Ti3TaNb2W3Al3 (Cmm2)

This crystal was built from TiNbWAl (P4mm) by replacing 33.3% of the Nb by Ta in an ordered pattern.

Method
Our DFT code relaxed the cell in r2SCAN, with our DFT code's soft PAW datasets, plane waves to 500 eV, Gaussian smearing of 0.1 eV. A copy was also relaxed with the hybrid HSE06 (our DFT code), PBEsol (our DFT code) and the hybrid HSE12s+SOC (our DFT code).

Computing times, on virtual CPUs of a shared AMD EPYC server
Method | k-points | One run
r2SCAN (our DFT code) | 8×6×8 | 3 min on 1 CPU
PBEsol (our DFT code) | 8×6×8 | 1.9 min on 1 CPU
rSCAN (VASP) | 8×6×8 | not given
TM (VASP) | 8×6×8 | not given
HSE06 (our DFT code) | 8×6×8 | 82 s on 12 CPUs
HSE12s+SOC (our DFT code) | 8×6×8 | 12 min on 16 CPUs
One run is the wall time to compute the 12-atom cell from scratch, at fixed geometry with those k-points, plus any analysis of its bands, orbitals and charges, which differs between methods.

HSE06 tends to make a metal's bands too wide and its moments too large, so a GGA is often nearer to measurement. HSE12s+SOC tends to make a metal's bands too wide and its moments too large, so a GGA is often nearer to measurement. HSE12s is a refit of the screened hybrid HSE06, with more exact exchange of half the range. The density of states is a broadened average over interpolated bands, and can be 20% or more from the value at the Fermi level itself.

Structure
The crystal is orthorhombic (Cmm2). Its primitive cell in extended XYZ format, in Å:
12
Lattice="-3.2788 -3.2788 0 0 0 -6.1211 6.5575 -3.2787 0" pbc="T T T"
Al -1.639 -1.639 -1.556
Al 1.64 -4.918 -1.562
Al 1.639 -1.639 -1.562
Ti 0 0 -6.119
Ti 3.276 -3.276 -6.12
Ti 0.003 -3.282 -6.12
Ta 0 0 -3.178
Nb 3.285 -3.285 -3.169
Nb -0.006 -3.273 -3.169
W -1.639 -1.639 -4.663
W 1.639 -4.918 -4.662
W 1.64 -1.64 -4.662

Stability
At 0 K, r2SCAN finds no imaginary vibration at the zone centre.

Properties
Property | r2SCAN | HSE06 | PBEsol | HSE12s+SOC
Formation energy (eV/atom) | −0.253 | −0.265 | −0.227 | n/a
Volume per atom (Å³) | 16.45 | 16.36 | 16.13 | 16.34
Bulk modulus (GPa) | n/a | n/a | 172 | n/a
Density of states within 0.4 eV of E_F (states/eV per atom) | 0.53 | 0.39 | 0.57 | 0.41
Shear modulus (GPa) | n/a | n/a | 73 | n/a
Debye temperature from elasticity (K) | n/a | n/a | 361 | n/a

It has no band gap in r2SCAN, and the states at the Fermi level are mainly Ti d, Nb d and W d. It has none in HSE06 or HSE12s+SOC either.